Relaxed structures: RuSn2

In RuSn2, one Ru atom in 8 was replaced by Mn or Au. All runs used one cell of 24 atoms, in which the atoms and the lattice relaxed.

RuSn2 (I4/mcm), relaxed in HSE12s:
{"group": "I4/mcm", "cell": {"a": 6.315, "c": 5.755}, "sites": [["Ru", "4a", 0, 0, 0.25], ["Sn", "8h", 0.1653, 0.3347, 0]]}

Mn substituting for Ru in RuSn2 (I4/mcm), 1 in 8, spin-polarized, relaxed in r2SCAN:
{"group": "I422", "cell": {"a": 9.14, "c": 11.398}, "sites": [["Mn", "2a", 0, 0, 0], ["Ru", "2b", 0, 0, 0.5], ["Ru", "4c", 0, 0.5, 0], ["Ru", "4d", 0, 0.5, 0.25], ["Ru", "4e", 0, 0, 0.2349], ["Sn", "16k", 0.0872, 0.2476, 0.3742], ["Sn", "16k", 0.089, 0.2599, 0.8709]]}

Mn substituting for Ru in RuSn2 (I4/mcm), 1 in 8, spin-polarized, relaxed in PBEsol:
{"group": "I422", "cell": {"a": 9.071, "c": 11.255}, "sites": [["Mn", "2a", 0, 0, 0], ["Ru", "2b", 0, 0, 0.5], ["Ru", "4c", 0, 0.5, 0], ["Ru", "4d", 0, 0.5, 0.25], ["Ru", "4e", 0, 0, 0.2375], ["Sn", "16k", 0.0867, 0.2478, 0.3735], ["Sn", "16k", 0.089, 0.2557, 0.8744]]}

Mn substituting for Ru in RuSn2 (I4/mcm), 1 in 8, spin-polarized, relaxed in r2SCAN+rVV10:
{"group": "I422", "cell": {"a": 9.102, "c": 11.344}, "sites": [["Mn", "2a", 0, 0, 0], ["Ru", "2b", 0, 0, 0.5], ["Ru", "4c", 0, 0.5, 0], ["Ru", "4d", 0, 0.5, 0.25], ["Ru", "4e", 0, 0, 0.2356], ["Sn", "16k", 0.0872, 0.2477, 0.3741], ["Sn", "16k", 0.0891, 0.2594, 0.8713]]}

Mn substituting for Ru in RuSn2 (I4/mcm), 1 in 8, spin-polarized, relaxed in HSE06:
{"group": "I422", "cell": {"a": 9.103, "c": 11.374}, "sites": [["Mn", "2a", 0, 0, 0], ["Ru", "2b", 0, 0, 0.5], ["Ru", "4c", 0, 0.5, 0], ["Ru", "4d", 0, 0.5, 0.25], ["Ru", "4e", 0, 0, 0.2332], ["Sn", "16k", 0.0875, 0.2481, 0.3748], ["Sn", "16k", 0.0886, 0.2621, 0.8689]]}

Mn substituting for Ru in RuSn2 (I4/mcm), 1 in 8, spin-polarized, relaxed in HSE12s (doubtful):
{"group": "I422", "cell": {"a": 9.13, "c": 11.308}, "sites": [["Mn", "2a", 0, 0, 0], ["Ru", "2b", 0, 0, 0.5], ["Ru", "4c", 0, 0.5, 0], ["Ru", "4d", 0, 0.5, 0.25], ["Ru", "4e", 0, 0, 0.2406], ["Sn", "16k", 0.0887, 0.254, 0.3757], ["Sn", "16k", 0.0891, 0.2626, 0.8681]]}

Au substituting for Ru in RuSn2 (I4/mcm), 1 in 8, relaxed in r2SCAN:
{"group": "I422", "cell": {"a": 9.118, "c": 11.502}, "sites": [["Au", "2a", 0, 0, 0], ["Ru", "2b", 0, 0, 0.5], ["Ru", "4c", 0, 0.5, 0], ["Ru", "4d", 0, 0.5, 0.25], ["Ru", "4e", 0, 0, 0.2428], ["Sn", "16k", 0.0885, 0.249, 0.3756], ["Sn", "16k", 0.0889, 0.2598, 0.8692]]}

Au substituting for Ru in RuSn2 (I4/mcm), 1 in 8, relaxed in PBEsol:
{"group": "I422", "cell": {"a": 9.077, "c": 11.389}, "sites": [["Au", "2a", 0, 0, 0], ["Ru", "2b", 0, 0, 0.5], ["Ru", "4c", 0, 0.5, 0], ["Ru", "4d", 0, 0.5, 0.25], ["Ru", "4e", 0, 0, 0.2432], ["Sn", "16k", 0.0884, 0.249, 0.3753], ["Sn", "16k", 0.0894, 0.2591, 0.8699]]}

Au substituting for Ru in RuSn2 (I4/mcm), 1 in 8, relaxed in r2SCAN+rVV10:
{"group": "I422", "cell": {"a": 9.083, "c": 11.449}, "sites": [["Au", "2a", 0, 0, 0], ["Ru", "2b", 0, 0, 0.5], ["Ru", "4c", 0, 0.5, 0], ["Ru", "4d", 0, 0.5, 0.25], ["Ru", "4e", 0, 0, 0.2431], ["Sn", "16k", 0.0886, 0.2491, 0.3755], ["Sn", "16k", 0.0891, 0.2595, 0.8694]]}

Au substituting for Ru in RuSn2 (I4/mcm), 1 in 8, relaxed in HSE06:
{"group": "I422", "cell": {"a": 9.065, "c": 11.451}, "sites": [["Au", "2a", 0, 0, 0], ["Ru", "2b", 0, 0, 0.5], ["Ru", "4c", 0, 0.5, 0], ["Ru", "4d", 0, 0.5, 0.25], ["Ru", "4e", 0, 0, 0.2424], ["Sn", "16k", 0.0882, 0.249, 0.3755], ["Sn", "16k", 0.0883, 0.2603, 0.8693]]}

Au substituting for Ru in RuSn2 (I4/mcm), 1 in 8, relaxed in HSE12s:
{"group": "I422", "cell": {"a": 9.042, "c": 11.433}, "sites": [["Au", "2a", 0, 0, 0], ["Ru", "2b", 0, 0, 0.5], ["Ru", "4c", 0, 0.5, 0], ["Ru", "4d", 0, 0.5, 0.25], ["Ru", "4e", 0, 0, 0.2425], ["Sn", "16k", 0.0875, 0.2491, 0.3756], ["Sn", "16k", 0.088, 0.2603, 0.8692]]}
